Relaxed structures: Ga3PAsSb

In Ga3PAsSb, one Ga atom in 12 (next to 1 As, 2 P and 1 Sb) was replaced by Be, Sn or Pb. All runs used one cell of 24 atoms, in which the atoms and the lattice relaxed.

Be substituting for Ga (next to 1 As, 2 P and 1 Sb) in Ga3PAsSb (Pmn21), 1 in 12, relaxed in r2SCAN (VASP):
24
Lattice="3.9671 -0.0014 5.7458 -3.9671 -0.0014 5.7458 0 -12.1626 0.003" pbc="T T T"
Ga 0 -5.128 0.004
Ga 0 -1.17 0.241
Sb 0 -10.934 1.318
As 0 -7.193 1.343
P 0 -3.205 1.425
Ga -1.948 -7.16 2.848
Ga 1.948 -7.16 2.848
Ga -1.942 -10.881 3.084
Ga 1.942 -10.881 3.084
As -1.984 -5.137 4.281
As 1.984 -5.137 4.281
Sb -1.991 -1.064 4.279
Sb 1.991 -1.064 4.279
P -2.075 -8.953 4.392
P 2.075 -8.953 4.392
Ga 0 -8.94 5.583
Ga 0 -5.087 5.726
Ga 0 -1.224 5.945
Sb 0 -11.068 7.167
As 0 -7.07 7.177
P 0 -3.21 7.183
Ga -1.989 -3.223 8.505
Ga 1.989 -3.223 8.505
Be 0 -8.915 11.318

Be substituting for Ga (next to 1 As, 2 P and 1 Sb) in Ga3PAsSb (Pmn21), 1 in 12, relaxed in PBEsol (VASP):
24
Lattice="3.9505 -0.001 5.7289 -3.9505 -0.001 5.7289 0 -12.1276 0.0021" pbc="T T T"
Ga 0 -5.116 0.007
Ga 0 -1.166 0.241
Sb 0 -10.892 1.298
As 0 -7.189 1.33
P 0 -3.198 1.419
Ga -1.937 -7.146 2.839
Ga 1.937 -7.146 2.839
Ga -1.928 -10.841 3.073
Ga 1.928 -10.841 3.073
As -1.975 -5.126 4.268
As 1.975 -5.126 4.268
Sb -1.981 -1.054 4.26
Sb 1.981 -1.054 4.26
P -2.074 -8.925 4.388
P 2.074 -8.925 4.388
Ga 0 -8.914 5.561
Ga 0 -5.068 5.715
Ga 0 -1.22 5.935
Sb 0 -11.033 7.144
As 0 -7.05 7.158
P 0 -3.2 7.167
Ga -1.982 -3.211 8.481
Ga 1.982 -3.211 8.481
Be 0 -8.895 11.28

Sn substituting for Ga (next to 1 As, 2 P and 1 Sb) in Ga3PAsSb (Pmn21), 1 in 12, relaxed in r2SCAN (VASP):
24
Lattice="4.1026 0.0007 5.7666 -4.1026 0.0007 5.7666 0 -12.436 -0.0015" pbc="T T T"
Ga 0 -1.339 0.136
Sb 0 -11.502 1.505
As 0 -7.075 1.484
P 0 -3.278 1.457
Ga -2.074 -11.223 3.05
Ga 2.074 -11.223 3.05
P -1.941 -9.169 4.237
P 1.941 -9.169 4.237
As -2.052 -5.197 4.32
As 2.052 -5.197 4.32
Sb -2.05 -1.126 4.325
Sb 2.05 -1.126 4.325
Ga 0 -9.152 5.662
Ga 0 -5.148 5.753
Ga 0 -1.258 5.926
Sb 0 -11.331 7.189
As 0 -7.195 7.186
P 0 -3.255 7.208
Ga -2.047 -3.27 8.518
Ga 2.047 -3.27 8.518
Ga -2.033 -7.208 8.64
Ga 2.033 -7.208 8.64
Sn 0 -9.184 11.432
Ga 0 -5.111 11.496

Sn substituting for Ga (next to 1 As, 2 P and 1 Sb) in Ga3PAsSb (Pmn21), 1 in 12, relaxed in PBEsol (VASP):
24
Lattice="4.0895 0.0001 5.7476 -4.0895 0.0001 5.7476 0 -12.411 -0.0003" pbc="T T T"
Ga 0 -1.338 0.131
Sb 0 -11.485 1.506
As 0 -7.06 1.482
P 0 -3.27 1.455
Ga -2.073 -11.198 3.045
Ga 2.073 -11.198 3.045
P -1.937 -9.15 4.225
P 1.937 -9.15 4.225
As -2.044 -5.184 4.305
As 2.044 -5.184 4.305
Sb -2.041 -1.121 4.307
Sb 2.041 -1.121 4.307
Ga 0 -9.139 5.647
Ga 0 -5.135 5.734
Ga 0 -1.26 5.91
Sb 0 -11.315 7.16
As 0 -7.18 7.159
P 0 -3.25 7.187
Ga -2.04 -3.262 8.487
Ga 2.04 -3.262 8.487
Ga -2.022 -7.196 8.613
Ga 2.022 -7.196 8.613
Sn 0 -9.173 11.4
Ga 0 -5.099 11.457

Pb substituting for Ga (next to 1 As, 2 P and 1 Sb) in Ga3PAsSb (Pmn21), 1 in 12, relaxed in r2SCAN (VASP):
24
Lattice="4.1403 0.0016 5.7801 -4.1403 0.0016 5.7801 0 -12.3614 -0.0034" pbc="T T T"
Ga 0 -1.35 0.13
Sb 0 -11.493 1.511
As 0 -6.979 1.503
P 0 -3.257 1.478
Ga -2.054 -7.158 2.867
Ga 2.054 -7.158 2.867
Ga -2.057 -11.166 3.039
Ga 2.057 -11.166 3.039
P -1.835 -9.118 4.192
P 1.835 -9.118 4.192
As -2.074 -5.166 4.347
As 2.074 -5.166 4.347
Sb -2.068 -1.117 4.359
Sb 2.068 -1.117 4.359
Ga 0 -9.092 5.676
Ga 0 -5.118 5.773
Ga 0 -1.236 5.954
Sb 0 -11.248 7.24
As 0 -7.153 7.229
P 0 -3.229 7.248
Ga -2.073 -3.247 8.548
Ga 2.073 -3.247 8.548
Pb 0 -9.135 11.368
Ga 0 -5.071 11.526

Pb substituting for Ga (next to 1 As, 2 P and 1 Sb) in Ga3PAsSb (Pmn21), 1 in 12, relaxed in PBEsol (VASP):
24
Lattice="4.1287 0.0001 5.7585 -4.1287 0.0001 5.7585 0 -12.3344 -0.0001" pbc="T T T"
Ga 0 -1.355 0.125
Sb 0 -11.474 1.508
As 0 -6.973 1.494
P 0 -3.254 1.476
Ga -2.05 -7.144 2.858
Ga 2.05 -7.144 2.858
Ga -2.054 -11.135 3.034
Ga 2.054 -11.135 3.034
P -1.831 -9.095 4.186
P 1.831 -9.095 4.186
As -2.065 -5.152 4.332
As 2.065 -5.152 4.332
Sb -2.06 -1.111 4.338
Sb 2.06 -1.111 4.338
Ga 0 -9.076 5.665
Ga 0 -5.104 5.755
Ga 0 -1.24 5.932
Sb 0 -11.231 7.213
As 0 -7.137 7.207
P 0 -3.223 7.226
Ga -2.067 -3.239 8.513
Ga 2.067 -3.239 8.513
Pb 0 -9.129 11.326
Ga 0 -5.062 11.479
